Relaxed structures: HfO2

Superlattices of HfO2 and ZrO2 were built with (010) interfaces. Each has n planes of Hf and then n of Zr, and n was varied. Each stands free: its atoms and lattice relaxed, so the two kinds of layer share one in-plane lattice. The two pure crystals are given unstrained, in the same structure.

HfZrO4 (Pc), 1 + 1 superlattice, relaxed in PBEsol (VASP):
{"group": "Pc", "cell": {"a": 5.027, "b": 5.23, "c": 5.048, "beta": 90.37}, "sites": [["Hf", "2a", 0.2698, 0.2169, 0.7582], ["O", "2a", 0.0717, 0.1154, 0.1148], ["O", "2a", 0.4575, 0.4839, 0.0108], ["O", "2a", 0.5365, 0.0168, 0.5088], ["O", "2a", 0.9297, 0.3811, 0.624], ["Zr", "2a", 0.7348, 0.2814, 0.2574]]}

HfZrO4 (Pca21), 2 + 2 superlattice, relaxed in PBEsol (VASP):
{"group": "Pca2_1", "cell": {"a": 5.231, "b": 10.053, "c": 5.048}, "sites": [["Hf", "4a", 0.0338, 0.6148, 0.2562], ["O", "4a", 0.1315, 0.2164, 0.6239], ["O", "4a", 0.1343, 0.7128, 0.6145], ["O", "4a", 0.2323, 0.9812, 0.0133], ["O", "4a", 0.2341, 0.4796, 0.0063], ["Zr", "4a", 0.0308, 0.1178, 0.2598]]}
